ScCuSnS3 (Cmc21)

The starting structure is a calculated one, made by putting other elements into a structure from the Materials Project or the Crystallography Open Database and relaxing it with the learned potential PET-OMat.

Method
Our DFT code relaxed the cell in HSE06, with our DFT code's soft PAW datasets, plane waves to 420 eV, Gaussian smearing of 0.02 eV, and energies, forces and stresses corrected to twice the k-points along each axis by r2SCAN's change. A copy was also relaxed with r2SCAN (our DFT code) and the machine-learned potential SevenNet-0+D3(BJ).

Computing times, on virtual CPUs of a shared Intel Xeon server
Method | k-points | One run
HSE06 (our DFT code) | 4×4×2 | 1.7 min on 2 CPUs
r2SCAN (our DFT code) | 7×7×3 | 2.9 min on 1 CPU
r2SCAN+rVV10 (our DFT code) | 7×7×3 | 82 s on 1 CPU
TASK (GPAW) | 7×7×3 | not given
LC-ωPBE (our DFT code) | 4×4×2 | 2.6 min on 2 CPUs
SevenNet-0+D3(BJ) | n/a | under 1 s on 1 CPU
One run is the wall time to compute the 12-atom cell from scratch, at fixed geometry with those k-points, plus any analysis of its bands, orbitals and charges, which differs between methods. Semilocal runs correct the energies, forces and stresses of HSE06 (our DFT code) and LC-ωPBE (our DFT code) for a coarse k-mesh, and a single run's time leaves them out.

The formation energy's elemental references include the S8 molecule. The HSE06 k-mesh is coarse, which can put its gap about 0.05 eV off.

Structure
{"space_group": "Cmc21 (No. 36)", "abc_angstrom": [3.813, 13.047, 9.896], "angles": [90, 90, 90], "sites": [["S", "4a", 0, 0.1211, 0.7905], ["S", "4a", 0, 0.1418, 0.1905], ["S", "4a", 0, 0.5645, 0.4947], ["Sc", "4a", 0, 0.506, 0.2412], ["Cu", "4a", 0, 0.0424, 0.0004], ["Sn", "4a", 0, 0.2258, 0.5647]]}

Properties
Band gap (eV): HSE06 gives 2.01, r2SCAN gives 1.30
Formation energy (eV/atom): HSE06 gives −1.122, r2SCAN gives −1.153, SevenNet-0+D3(BJ) gives −1.124
Volume per atom (Å³): HSE06 gives 20.51, r2SCAN gives 20.40, SevenNet-0+D3(BJ) gives 19.08
Bulk modulus (GPa): SevenNet-0+D3(BJ) gives 54

In HSE06 the gap is indirect. LC-ωPBE typically makes a semiconductor's gap 4.5 eV too wide. The hybrid LC-ωPBE in our DFT code disagrees on the band gap, giving 6.19 eV.

Stability
At 0 K, HSE06 finds no imaginary vibration at the zone centre.